Relaxed structures: AuCuSn8

Films of AuCuSn8 with (100) faces were cut to different thicknesses. Each has the bulk's composition, and bare surfaces. Indices refer to the conventional cell of the ordered crystal (C222). The in-plane lattice was held at the bulk's, and all atoms relaxed.

The (100) surface of AuCuSn8 (C222), 6.7 Å film, relaxed in PBE:
20
Lattice="6.5346 0 0 0 11.723 0 0 0 18.6436" pbc="T T F"
Sn 5.271 1.006 7.052
Sn 1.263 10.528 7.052
Sn 1.944 4.689 7.246
Sn 4.591 6.846 7.246
Sn 1.408 1.831 8.166
Sn 4.834 3.875 8.192
Sn 1.701 7.66 8.192
Sn 5.126 9.704 8.166
Au 3.267 11.629 8.826
Cu 0 5.767 9.027
Cu 0 11.629 9.616
Au 3.267 5.767 9.817
Sn 4.834 1.798 10.451
Sn 1.408 3.842 10.477
Sn 5.126 7.692 10.477
Sn 1.701 9.736 10.451
Sn 1.944 0.984 11.398
Sn 4.591 10.55 11.398
Sn 5.271 4.667 11.592
Sn 1.263 6.868 11.592

The (100) surface of AuCuSn8 (C222), 10.0 Å film, relaxed in PBE:
30
Lattice="6.5346 0 0 0 11.723 0 0 0 21.9709" pbc="T T F"
Sn 5.409 0.964 6.513
Sn 1.125 10.57 6.513
Sn 2.09 4.789 6.552
Sn 4.445 6.746 6.552
Cu 0 5.767 7.909
Au 3.267 11.629 7.876
Sn 4.351 4.25 8.595
Sn 2.184 7.285 8.595
Sn 0.949 1.328 8.676
Sn 5.585 10.207 8.676
Sn 1.241 4.207 9.715
Sn 5.294 7.328 9.715
Sn 4.514 1.405 9.97
Sn 2.021 10.129 9.97
Au 3.267 5.767 10.985
Cu 0 11.629 10.985
Sn 2.021 1.405 12.001
Sn 4.514 10.129 12.001
Sn 5.294 4.207 12.256
Sn 1.241 7.328 12.256
Sn 5.585 1.328 13.294
Sn 0.949 10.207 13.294
Sn 2.184 4.25 13.376
Sn 4.351 7.285 13.376
Cu 0 5.767 14.062
Au 3.267 11.629 14.095
Sn 4.445 4.789 15.419
Sn 2.09 6.746 15.419
Sn 1.125 0.964 15.458
Sn 5.409 10.57 15.458

The (100) surface of AuCuSn8 (C222), 13.3 Å film, relaxed in PBE:
40
Lattice="6.5346 0 0 0 11.723 0 0 0 25.2982" pbc="T T F"
Sn 5.422 0.987 6.531
Sn 1.113 10.548 6.531
Sn 2.064 4.818 6.606
Sn 4.471 6.717 6.606
Au 3.267 11.629 7.886
Cu 0 5.767 7.989
Sn 4.345 4.271 8.637
Sn 2.19 7.264 8.637
Sn 0.991 1.377 8.676
Sn 5.544 10.157 8.676
Sn 1.224 4.243 9.831
Sn 5.31 7.292 9.831
Sn 4.561 1.442 9.918
Sn 1.973 10.093 9.918
Cu 0 11.629 10.989
Au 3.267 5.767 11.084
Sn 2.118 1.391 11.96
Sn 4.416 10.144 11.96
Sn 5.521 4.319 12.145
Sn 1.014 7.216 12.145
Sn 5.521 1.354 13.153
Sn 1.014 10.18 13.153
Sn 2.118 4.282 13.338
Sn 4.416 7.252 13.338
Au 3.267 11.629 14.214
Cu 0 5.767 14.309
Sn 4.561 4.231 15.38
Sn 1.973 7.303 15.38
Sn 1.224 1.43 15.468
Sn 5.31 10.104 15.468
Sn 0.991 4.296 16.623
Sn 5.544 7.239 16.623
Sn 4.345 1.402 16.661
Sn 2.19 10.132 16.661
Cu 0 11.629 17.309
Au 3.267 5.767 17.412
Sn 2.064 0.855 18.692
Sn 4.471 10.679 18.692
Sn 5.422 4.686 18.767
Sn 1.113 6.848 18.767
